Computed properties of SiSb2O7 (P63/m)

This crystal was derived from SiP2O7 (P63/m) by replacing P by Sb.

How was it computed?
We optimised the atoms and lattice with plane-wave PBE in VASP, keeping the symmetry. We then ran the hybrid HSE06@PBE (GPAW) on the result. For comparison we relaxed it with the machine-learned potential MACE-MPA-0.

Computing times, on virtual CPUs of a shared server
Method | k-points | One run
PBE (VASP) | 5×5×2 | not given
r2SCAN (VASP) | 5×5×2 | not given
HSE06@PBE (GPAW) | 3×3×1 | 2.1 min on 6 CPUs
MACE-MPA-0 | n/a | under 1 s on 1 CPU
One run is the wall time to compute the 20-atom cell from scratch, at fixed geometry with those k-points, plus any analysis of its bands, orbitals and charges, which differs between methods.

A machine-learned potential finds that this structure, once disturbed, distorts and gains at least 8 meV per atom.

Where are the atoms?
The crystal is hexagonal (P63/m). Its primitive cell in POSCAR format:
SiSb2O7
1.0
5.1295 0 0
-2.5647 4.4422 0
0 0 13.3127
O Si Sb
14 2 4
Direct
0.2889 0.283 0.5784
0.717 0.006 0.5784
0.7111 0.717 0.0784
0.283 0.994 0.4216
0.6667 0.3333 0.25
0.006 0.2889 0.0784
0.717 0.006 0.9216
0.006 0.2889 0.4216
0.994 0.7111 0.5784
0.283 0.994 0.0784
0.2889 0.283 0.9216
0.994 0.7111 0.9216
0.7111 0.717 0.4216
0.3333 0.6667 0.75
0 0 0.5
0 0 0
0.6667 0.3333 0.3933
0.3333 0.6667 0.6067
0.3333 0.6667 0.8933
0.6667 0.3333 0.1067

What is known of its stability?
At 0 K, PBE finds no imaginary vibration at the zone centre, though MACE-MPA-0 finds a vibration that is very soft or unstable.

What does the calculation predict?
Method | Band gap (eV) | Formation energy (eV/atom) | Volume per atom (Å³) | Mean static permittivity
PBE | 1.77 | −1.499 | 15.17 | 10.5
HSE06@PBE | 3.45 | n/a | n/a | n/a
MACE-MPA-0 | n/a | −1.663 | 15.04 | n/a

In PBE the gap is nearly direct; the valence edge is mainly O p; the conduction edge is mainly O p and Sb s.